Relaxed structures: TiNbSi4

One point defect at a time was put into TiNbSi4: Si vacancy (10-fold site); Ti vacancy; Ti-on-Nb antisite. The perfect cell has 36 atoms. Its lattice was held, and the atoms relaxed.

A neutral Si vacancy (10-fold site) in TiNbSi4 (F222), 36-atom cell, relaxed in PBEsol:
35
Lattice="0 8.2461 0 7.1673 0 4.2921 7.1673 0 -4.2921" pbc="T T T"
Si 8.379 0.721 -2.122
Ti 5.973 2.043 -2.146
Ti 10.747 2.065 -2.134
Si 3.591 3.349 -2.142
Si 8.354 3.349 -2.15
Si 5.973 4.895 -2.146
Si 10.722 4.918 -2.12
Ti 8.369 6.198 -2.144
Si 5.973 7.46 -2.146
Si 10.729 7.479 -2.101
Nb 2.389 0.006 0
Nb 7.127 0.017 0
Nb 11.986 0.017 0
Si 9.556 1.221 0
Si 0.003 1.34 -0.001
Si 4.776 1.34 0.001
Si 2.389 2.787 0
Si 7.168 2.787 -0.003
Si 11.945 2.787 0.003
Nb 9.556 4.044 0
Nb 4.779 4.141 0.005
Si 2.389 5.488 0
Si 7.262 5.53 0.013
Si 11.85 5.53 -0.013
Si 4.761 6.912 0.02
Si 10.734 0.721 2.122
Si 5.973 0.754 2.146
Ti 8.365 2.065 2.134
Si 5.973 3.365 2.146
Si 8.39 4.918 2.12
Ti 5.973 6.171 2.146
Ti 10.743 6.198 2.144
Si 8.384 7.479 2.101
Nb 7.166 4.141 4.287
Si 7.185 6.912 4.272

A neutral Ti vacancy in TiNbSi4 (F222), 36-atom cell, relaxed in PBEsol:
{"group": "C222", "cell": {"a": 8.584, "b": 14.335, "c": 8.246}, "sites": [["Nb", "4k", 0.25, 0.25, 0.2545], ["Nb", "8l", 0.2482, 0.0839, 0.7528], ["Si", "4i", 0, 0, 0.3452], ["Si", "4j", 0, 0.5, 0.1552], ["Si", "4k", 0.25, 0.25, 0.5882], ["Si", "4k", 0.25, 0.25, 0.9132], ["Si", "8l", 0.0002, 0.167, 0.1592], ["Si", "8l", 0.0019, 0.3345, 0.6592], ["Si", "8l", 0.2429, 0.4222, 0.4224], ["Si", "8l", 0.249, 0.4167, 0.0906], ["Ti", "2a", 0, 0, 0], ["Ti", "4g", 0, 0.3333, 0], ["Ti", "4h", 0, 0.1662, 0.5]]}

A neutral Ti-on-Nb antisite in TiNbSi4 (F222), 36-atom cell, relaxed in PBEsol:
{"group": "C222", "cell": {"a": 8.584, "b": 14.335, "c": 8.246}, "sites": [["Nb", "2b", 0, 0.5, 0], ["Nb", "4g", 0, 0.1667, 0], ["Nb", "4h", 0, 0.3333, 0.5], ["Si", "4i", 0, 0, 0.1635], ["Si", "4j", 0, 0.5, 0.3378], ["Si", "4k", 0.25, 0.25, 0.5943], ["Si", "4k", 0.25, 0.25, 0.9067], ["Si", "8l", 0, 0.3332, 0.1629], ["Si", "8l", 0.0002, 0.1654, 0.3389], ["Si", "8l", 0.2481, 0.082, 0.4105], ["Si", "8l", 0.2498, 0.0833, 0.0938], ["Ti", "2d", 0, 0, 0.5], ["Ti", "4k", 0.25, 0.25, 0.2505], ["Ti", "8l", 0.2499, 0.4165, 0.7499]]}
